Relaxed structures: MnPd2Ni

Shear strain was applied to MnPd2Ni between [100] and [010]. The strain is the decrease of the right angle between them, in hundredths of a radian. Indices refer to the conventional cell of the ordered crystal (Pmm2). Only the atoms relaxed in the strained cells.

MnPd2Ni (Pmm2), +1.8% shear strain between [100] and [010], spin-polarized, relaxed in PBEsol (Quantum ESPRESSO):
{"group": "P2", "cell": {"a": 2.729, "b": 5.409, "c": 3.605, "beta": 91.03}, "sites": [["Mn", "1d", 0.5, 0.2615, 0.5], ["Ni", "1a", 0, 0.495, 0], ["Pd", "1a", 0, 0.0114, 0], ["Pd", "1d", 0.5, 0.732, 0.5]]}

MnPd2Ni (Pmm2), +3.6% shear strain between [100] and [010], spin-polarized, relaxed in PBEsol (Quantum ESPRESSO):
{"group": "P2", "cell": {"a": 2.729, "b": 5.409, "c": 3.605, "beta": 92.06}, "sites": [["Mn", "1d", 0.5, 0.2617, 0.5], ["Ni", "1a", 0, 0.4947, 0], ["Pd", "1a", 0, 0.0115, 0], ["Pd", "1d", 0.5, 0.7321, 0.5]]}

MnPd2Ni (Pmm2), +5.4% shear strain between [100] and [010], spin-polarized, relaxed in PBEsol (Quantum ESPRESSO) (doubtful):
{"group": "P2", "cell": {"a": 2.73, "b": 5.409, "c": 3.606, "beta": 93.09}, "sites": [["Mn", "1d", 0.5, 0.262, 0.5], ["Ni", "1a", 0, 0.4942, 0], ["Pd", "1a", 0, 0.0116, 0], ["Pd", "1d", 0.5, 0.7321, 0.5]]}
